Relaxed structures: Ru3Ir2Cu2Al3

One point defect at a time was put into Ru3Ir2Cu2Al3: Al vacancy (8-fold site); Ru vacancy (8-fold site). The perfect cell has 30 atoms. Its lattice was held, and the atoms relaxed.

Ru3Ir2Cu2Al3 (P-1), relaxed in r2SCAN:
{"group": "P-1", "cell": {"a": 2.966, "b": 6.63, "c": 6.643, "alpha": 90.42, "beta": 90.0, "gamma": 90.0}, "sites": [["Al", "1a", 0, 0, 0], ["Al", "2i", 0, 0.8004, 0.3993], ["Cu", "2i", 0.0001, 0.5984, 0.7964], ["Ir", "2i", 0.4999, 0.7009, 0.0995], ["Ru", "1h", 0.5, 0.5, 0.5], ["Ru", "2i", 0.4998, 0.8954, 0.6995]]}

Ru3Ir2Cu2Al3 (P-1), relaxed in PBEsol:
{"group": "P-1", "cell": {"a": 2.963, "b": 6.604, "c": 6.623, "alpha": 90.51, "beta": 90.0, "gamma": 90.0}, "sites": [["Al", "1a", 0, 0, 0], ["Al", "2i", 0, 0.7994, 0.3989], ["Cu", "2i", 0.0001, 0.5988, 0.7956], ["Ir", "2i", 0.4999, 0.6993, 0.0982], ["Ru", "1h", 0.5, 0.5, 0.5], ["Ru", "2i", 0.4999, 0.8955, 0.699]]}

A neutral Al vacancy (8-fold site) in Ru3Ir2Cu2Al3 (P-1), 30-atom cell, relaxed in r2SCAN:
{"group": "P-1", "cell": {"a": 7.263, "b": 7.275, "c": 8.896, "alpha": 106.07, "beta": 114.08, "gamma": 99.23}, "sites": [["Al", "2i", 0.0702, 0.6084, 0.2703], ["Al", "2i", 0.2736, 0.4238, 0.0685], ["Al", "2i", 0.3205, 0.999, 0.3304], ["Al", "2i", 0.398, 0.5925, 0.5912], ["Cu", "2i", 0.1211, 0.1908, 0.5249], ["Cu", "2i", 0.2177, 0.8027, 0.8043], ["Cu", "2i", 0.4836, 0.2025, 0.8799], ["Ir", "2i", 0.082, 0.108, 0.7833], ["Ir", "2i", 0.2803, 0.9037, 0.5728], ["Ir", "2i", 0.3775, 0.1087, 0.1013], ["Ru", "1g", 0, 0.5, 0.5], ["Ru", "2i", 0.116, 0.7142, 0.0225], ["Ru", "2i", 0.1788, 0.2918, 0.282], ["Ru", "2i", 0.3291, 0.4904, 0.8226], ["Ru", "2i", 0.4736, 0.7075, 0.3681]]}

A neutral Al vacancy (8-fold site) in Ru3Ir2Cu2Al3 (P-1), 30-atom cell, relaxed in PBEsol:
{"group": "P-1", "cell": {"a": 7.238, "b": 7.255, "c": 8.872, "alpha": 106.19, "beta": 113.94, "gamma": 99.19}, "sites": [["Al", "2i", 0.0695, 0.6091, 0.2708], ["Al", "2i", 0.2741, 0.4246, 0.0685], ["Al", "2i", 0.319, 0.9988, 0.3312], ["Al", "2i", 0.3981, 0.5919, 0.591], ["Cu", "2i", 0.12, 0.1895, 0.5241], ["Cu", "2i", 0.2188, 0.8012, 0.8051], ["Cu", "2i", 0.4855, 0.2032, 0.8821], ["Ir", "2i", 0.0842, 0.1064, 0.7846], ["Ir", "2i", 0.2818, 0.9048, 0.5756], ["Ir", "2i", 0.3757, 0.1074, 0.1013], ["Ru", "1g", 0, 0.5, 0.5], ["Ru", "2i", 0.1155, 0.7152, 0.0231], ["Ru", "2i", 0.1774, 0.2905, 0.2806], ["Ru", "2i", 0.3287, 0.4882, 0.8213], ["Ru", "2i", 0.4739, 0.7084, 0.3675]]}

A neutral Ru vacancy (8-fold site) in Ru3Ir2Cu2Al3 (P-1), 30-atom cell, relaxed in r2SCAN:
{"group": "P-1", "cell": {"a": 7.263, "b": 7.275, "c": 8.896, "alpha": 106.07, "beta": 114.08, "gamma": 99.23}, "sites": [["Al", "1f", 0.5, 0, 0.5], ["Al", "2i", 0.1132, 0.3957, 0.8982], ["Al", "2i", 0.1628, 0.0034, 0.1708], ["Al", "2i", 0.2408, 0.6063, 0.4357], ["Al", "2i", 0.4365, 0.4017, 0.2308], ["Cu", "2i", 0.037, 0.8024, 0.6387], ["Cu", "2i", 0.3135, 0.22, 0.7194], ["Cu", "2i", 0.3686, 0.7727, 0.962], ["Ir", "2i", 0.096, 0.9005, 0.4033], ["Ir", "2i", 0.2373, 0.0945, 0.9396], ["Ir", "2i", 0.4396, 0.9082, 0.7408], ["Ru", "2i", 0.0287, 0.3057, 0.1321], ["Ru", "2i", 0.1568, 0.4973, 0.6554], ["Ru", "2i", 0.2957, 0.7006, 0.1978], ["Ru", "2i", 0.3627, 0.3021, 0.472]]}

A neutral Ru vacancy (8-fold site) in Ru3Ir2Cu2Al3 (P-1), 30-atom cell, relaxed in PBEsol:
{"group": "P-1", "cell": {"a": 7.238, "b": 7.255, "c": 8.872, "alpha": 106.19, "beta": 113.94, "gamma": 99.19}, "sites": [["Al", "1f", 0.5, 0, 0.5], ["Al", "2i", 0.1184, 0.3948, 0.8981], ["Al", "2i", 0.1615, 0.0044, 0.1713], ["Al", "2i", 0.2411, 0.6077, 0.437], ["Al", "2i", 0.4376, 0.4026, 0.2289], ["Cu", "2i", 0.0371, 0.8015, 0.6394], ["Cu", "2i", 0.3158, 0.2212, 0.7211], ["Cu", "2i", 0.3687, 0.7695, 0.9619], ["Ir", "2i", 0.095, 0.9022, 0.4049], ["Ir", "2i", 0.2383, 0.091, 0.9396], ["Ir", "2i", 0.4404, 0.9102, 0.743], ["Ru", "2i", 0.0284, 0.3081, 0.1317], ["Ru", "2i", 0.1557, 0.4963, 0.6543], ["Ru", "2i", 0.2924, 0.7005, 0.1975], ["Ru", "2i", 0.3629, 0.3031, 0.4724]]}
